Relaxed structures: GdScO3

A uniaxial stress strained GdScO3 along [100]. Positive strain is tensile. The atoms and the rest of the lattice relaxed, so that the only stress is the imposed one.

GdScO3 (Pnma), +1% uniaxial strain along [100], spin-polarized, relaxed in PBEsol:
{"group": "Pnma", "cell": {"a": 5.773, "b": 7.872, "c": 5.43}, "sites": [["Gd", "4c", 0.063, 0.25, 0.4811], ["O", "4c", 0.0518, 0.75, 0.1239], ["O", "8d", 0.195, 0.5644, 0.692], ["Sc", "4a", 0, 0, 0]]}

GdScO3 (Pnma), +1% uniaxial strain along [100], spin-polarized, relaxed in r2SCAN:
{"group": "Pnma", "cell": {"a": 5.807, "b": 7.917, "c": 5.463}, "sites": [["Gd", "4c", 0.0626, 0.25, 0.4819], ["O", "4c", 0.051, 0.75, 0.1224], ["O", "8d", 0.1947, 0.5634, 0.6917], ["Sc", "4a", 0, 0, 0]]}

GdScO3 (Pnma), +1% uniaxial strain along [100], spin-polarized, relaxed in HSE06:
{"group": "Pnma", "cell": {"a": 5.795, "b": 7.923, "c": 5.462}, "sites": [["Gd", "4c", 0.0614, 0.25, 0.4818], ["O", "4c", 0.0514, 0.75, 0.1221], ["O", "8d", 0.1955, 0.5636, 0.693], ["Sc", "4a", 0, 0, 0]]}

GdScO3 (Pnma), +2% uniaxial strain along [100], spin-polarized, relaxed in PBEsol:
{"group": "Pnma", "cell": {"a": 5.83, "b": 7.843, "c": 5.414}, "sites": [["Gd", "4c", 0.065, 0.25, 0.4813], ["O", "4c", 0.0523, 0.75, 0.1241], ["O", "8d", 0.194, 0.5638, 0.6905], ["Sc", "4a", 0, 0, 0]]}

GdScO3 (Pnma), +2% uniaxial strain along [100], spin-polarized, relaxed in r2SCAN:
{"group": "Pnma", "cell": {"a": 5.864, "b": 7.889, "c": 5.448}, "sites": [["Gd", "4c", 0.0646, 0.25, 0.4821], ["O", "4c", 0.0516, 0.75, 0.1227], ["O", "8d", 0.1938, 0.5629, 0.6903], ["Sc", "4a", 0, 0, 0]]}

GdScO3 (Pnma), +2% uniaxial strain along [100], spin-polarized, relaxed in HSE06:
{"group": "Pnma", "cell": {"a": 5.852, "b": 7.893, "c": 5.449}, "sites": [["Gd", "4c", 0.0634, 0.25, 0.482], ["O", "4c", 0.0519, 0.75, 0.1223], ["O", "8d", 0.1944, 0.5631, 0.6915], ["Sc", "4a", 0, 0, 0]]}

GdScO3 (Pnma), +3% uniaxial strain along [100], spin-polarized, relaxed in PBEsol:
{"group": "Pnma", "cell": {"a": 5.887, "b": 7.815, "c": 5.4}, "sites": [["Gd", "4c", 0.067, 0.25, 0.4816], ["O", "4c", 0.0529, 0.75, 0.1243], ["O", "8d", 0.193, 0.5632, 0.689], ["Sc", "4a", 0, 0, 0]]}

GdScO3 (Pnma), +3% uniaxial strain along [100], spin-polarized, relaxed in r2SCAN:
{"group": "Pnma", "cell": {"a": 5.922, "b": 7.86, "c": 5.434}, "sites": [["Gd", "4c", 0.0666, 0.25, 0.4823], ["O", "4c", 0.052, 0.75, 0.1229], ["O", "8d", 0.1928, 0.5624, 0.6889], ["Sc", "4a", 0, 0, 0]]}

GdScO3 (Pnma), +3% uniaxial strain along [100], spin-polarized, relaxed in HSE06:
{"group": "Pnma", "cell": {"a": 5.91, "b": 7.863, "c": 5.436}, "sites": [["Gd", "4c", 0.0653, 0.25, 0.4824], ["O", "4c", 0.0523, 0.75, 0.1224], ["O", "8d", 0.1933, 0.5625, 0.6901], ["Sc", "4a", 0, 0, 0]]}

GdScO3 (Pnma), +3% uniaxial strain along [100], other dimensions held, spin-polarized, relaxed in PBEsol:
{"group": "Pnma", "cell": {"a": 5.887, "b": 7.9, "c": 5.446}, "sites": [["Gd", "4c", 0.0647, 0.25, 0.4812], ["O", "4c", 0.0533, 0.75, 0.1246], ["O", "8d", 0.194, 0.5643, 0.6913], ["Sc", "4a", 0, 0, 0]]}

GdScO3 (Pnma), +3% uniaxial strain along [100], other dimensions held, spin-polarized, relaxed in r2SCAN:
{"group": "Pnma", "cell": {"a": 5.922, "b": 7.945, "c": 5.479}, "sites": [["Gd", "4c", 0.0644, 0.25, 0.482], ["O", "4c", 0.0525, 0.75, 0.1232], ["O", "8d", 0.1936, 0.5633, 0.6909], ["Sc", "4a", 0, 0, 0]]}

GdScO3 (Pnma), +3% uniaxial strain along [100], other dimensions held, spin-polarized, relaxed in HSE06:
{"group": "Pnma", "cell": {"a": 5.91, "b": 7.953, "c": 5.477}, "sites": [["Gd", "4c", 0.0633, 0.25, 0.4818], ["O", "4c", 0.0528, 0.75, 0.1229], ["O", "8d", 0.1943, 0.5636, 0.6922], ["Sc", "4a", 0, 0, 0]]}
